Relaxed structures: MoRu2Ni

In MoRu2Ni, every Ru atom was replaced by Cu or Pt. Each began in the structure of MoRu2Ni, and the atoms and the lattice relaxed within its symmetry.

MoRu2Ni (P4/mmm), relaxed in SOGGA (VASP):
{"group": "P4/mmm", "cell": {"a": 3.772, "c": 3.639}, "sites": [["Mo", "1a", 0, 0, 0], ["Ni", "1c", 0.5, 0.5, 0], ["Ru", "2e", 0, 0.5, 0.5]]}

MoRu2Ni (P4/mmm), relaxed in LDA (VASP):
{"group": "P4/mmm", "cell": {"a": 3.761, "c": 3.628}, "sites": [["Mo", "1a", 0, 0, 0], ["Ni", "1c", 0.5, 0.5, 0], ["Ru", "2e", 0, 0.5, 0.5]]}

MoRu2Ni (P4/mmm), relaxed in HSE12s (our DFT code):
{"group": "P4/mmm", "cell": {"a": 3.79, "c": 3.587}, "sites": [["Mo", "1a", 0, 0, 0], ["Ni", "1c", 0.5, 0.5, 0], ["Ru", "2e", 0, 0.5, 0.5]]}

MoCu2Ni (P4/mmm), unstable to distortion according to a learned potential, relaxed in PBEsol (our DFT code):
{"group": "P4/mmm", "cell": {"a": 3.465, "c": 4.114}, "sites": [["Cu", "2e", 0, 0.5, 0.5], ["Mo", "1a", 0, 0, 0], ["Ni", "1c", 0.5, 0.5, 0]]}

MoCu2Ni (P4/mmm), unstable to distortion according to a learned potential, relaxed in SOGGA (VASP):
{"group": "P4/mmm", "cell": {"a": 3.46, "c": 4.094}, "sites": [["Cu", "2e", 0, 0.5, 0.5], ["Mo", "1a", 0, 0, 0], ["Ni", "1c", 0.5, 0.5, 0]]}

MoCu2Ni (P4/mmm), unstable to distortion according to a learned potential, relaxed in LDA (VASP):
{"group": "P4/mmm", "cell": {"a": 3.43, "c": 4.095}, "sites": [["Cu", "2e", 0, 0.5, 0.5], ["Mo", "1a", 0, 0, 0], ["Ni", "1c", 0.5, 0.5, 0]]}

MoCu2Ni (P4/mmm), unstable to distortion according to a learned potential, relaxed in r2SCAN+rVV10 (our DFT code) (doubtful: a missing or small moment may come from starting with too little spin, or none):
{"group": "P4/mmm", "cell": {"a": 3.457, "c": 4.149}, "sites": [["Cu", "2e", 0, 0.5, 0.5], ["Mo", "1a", 0, 0, 0], ["Ni", "1c", 0.5, 0.5, 0]]}

MoCu2Ni (P4/mmm), unstable to distortion according to a learned potential, relaxed in HSE12s (our DFT code) (doubtful: a missing or small moment may come from starting with too little spin, or none):
{"group": "P4/mmm", "cell": {"a": 3.426, "c": 4.338}, "sites": [["Cu", "2e", 0, 0.5, 0.5], ["Mo", "1a", 0, 0, 0], ["Ni", "1c", 0.5, 0.5, 0]]}

MoCu2Ni (P4/mmm), unstable to distortion according to a learned potential, relaxed in HSE06 (our DFT code) (doubtful: a missing or small moment may come from starting with too little spin, or none):
{"group": "P4/mmm", "cell": {"a": 3.438, "c": 4.296}, "sites": [["Cu", "2e", 0, 0.5, 0.5], ["Mo", "1a", 0, 0, 0], ["Ni", "1c", 0.5, 0.5, 0]]}

MoPt2Ni (P4/mmm), spin-polarized, relaxed in PBEsol (our DFT code):
{"group": "P4/mmm", "cell": {"a": 3.822, "c": 3.828}, "sites": [["Mo", "1a", 0, 0, 0], ["Ni", "1c", 0.5, 0.5, 0], ["Pt", "2e", 0, 0.5, 0.5]]}

MoPt2Ni (P4/mmm), spin-polarized, relaxed in SOGGA (VASP):
{"group": "P4/mmm", "cell": {"a": 3.807, "c": 3.817}, "sites": [["Mo", "1a", 0, 0, 0], ["Ni", "1c", 0.5, 0.5, 0], ["Pt", "2e", 0, 0.5, 0.5]]}

MoPt2Ni (P4/mmm), spin-polarized, relaxed in LDA (VASP) (doubtful):
{"group": "P4/mmm", "cell": {"a": 3.801, "c": 3.8}, "sites": [["Mo", "1a", 0, 0, 0], ["Ni", "1c", 0.5, 0.5, 0], ["Pt", "2e", 0, 0.5, 0.5]]}

MoPt2Ni (P4/mmm), spin-polarized, relaxed in r2SCAN+rVV10 (our DFT code):
{"group": "P4/mmm", "cell": {"a": 3.833, "c": 3.848}, "sites": [["Mo", "1a", 0, 0, 0], ["Ni", "1c", 0.5, 0.5, 0], ["Pt", "2e", 0, 0.5, 0.5]]}

MoPt2Ni (P4/mmm), spin-polarized, relaxed in HSE12s (our DFT code) (doubtful):
{"group": "P4/mmm", "cell": {"a": 3.882, "c": 3.913}, "sites": [["Mo", "1a", 0, 0, 0], ["Ni", "1c", 0.5, 0.5, 0], ["Pt", "2e", 0, 0.5, 0.5]]}

MoPt2Ni (P4/mmm), spin-polarized, relaxed in HSE06 (our DFT code):
{"group": "P4/mmm", "cell": {"a": 3.834, "c": 3.864}, "sites": [["Mo", "1a", 0, 0, 0], ["Ni", "1c", 0.5, 0.5, 0], ["Pt", "2e", 0, 0.5, 0.5]]}

MoCu2Ni (P4/mmm), held on the lattice of MoRu2Ni, spin-polarized, relaxed in r2SCAN (our DFT code):
{"group": "P4/mmm", "cell": {"a": 3.807, "c": 3.65}, "sites": [["Cu", "2e", 0, 0.5, 0.5], ["Mo", "1a", 0, 0, 0], ["Ni", "1c", 0.5, 0.5, 0]]}

MoCu2Ni (P4/mmm), held on the lattice of MoRu2Ni, spin-polarized, relaxed in PBEsol (our DFT code):
{"group": "P4/mmm", "cell": {"a": 3.783, "c": 3.647}, "sites": [["Cu", "2e", 0, 0.5, 0.5], ["Mo", "1a", 0, 0, 0], ["Ni", "1c", 0.5, 0.5, 0]]}

MoCu2Ni (P4/mmm), held on the lattice of MoRu2Ni, spin-polarized, relaxed in SOGGA (VASP):
{"group": "P4/mmm", "cell": {"a": 3.772, "c": 3.639}, "sites": [["Cu", "2e", 0, 0.5, 0.5], ["Mo", "1a", 0, 0, 0], ["Ni", "1c", 0.5, 0.5, 0]]}

MoCu2Ni (P4/mmm), held on the lattice of MoRu2Ni, spin-polarized, relaxed in LDA (VASP):
{"group": "P4/mmm", "cell": {"a": 3.761, "c": 3.628}, "sites": [["Cu", "2e", 0, 0.5, 0.5], ["Mo", "1a", 0, 0, 0], ["Ni", "1c", 0.5, 0.5, 0]]}

MoCu2Ni (P4/mmm), held on the lattice of MoRu2Ni, spin-polarized, relaxed in r2SCAN+rVV10 (our DFT code):
{"group": "P4/mmm", "cell": {"a": 3.796, "c": 3.642}, "sites": [["Cu", "2e", 0, 0.5, 0.5], ["Mo", "1a", 0, 0, 0], ["Ni", "1c", 0.5, 0.5, 0]]}

MoCu2Ni (P4/mmm), held on the lattice of MoRu2Ni, spin-polarized, relaxed in HSE12s (our DFT code):
{"group": "P4/mmm", "cell": {"a": 3.79, "c": 3.587}, "sites": [["Cu", "2e", 0, 0.5, 0.5], ["Mo", "1a", 0, 0, 0], ["Ni", "1c", 0.5, 0.5, 0]]}

MoCu2Ni (P4/mmm), held on the lattice of MoRu2Ni, spin-polarized, relaxed in HSE06 (our DFT code):
{"group": "P4/mmm", "cell": {"a": 3.797, "c": 3.608}, "sites": [["Cu", "2e", 0, 0.5, 0.5], ["Mo", "1a", 0, 0, 0], ["Ni", "1c", 0.5, 0.5, 0]]}
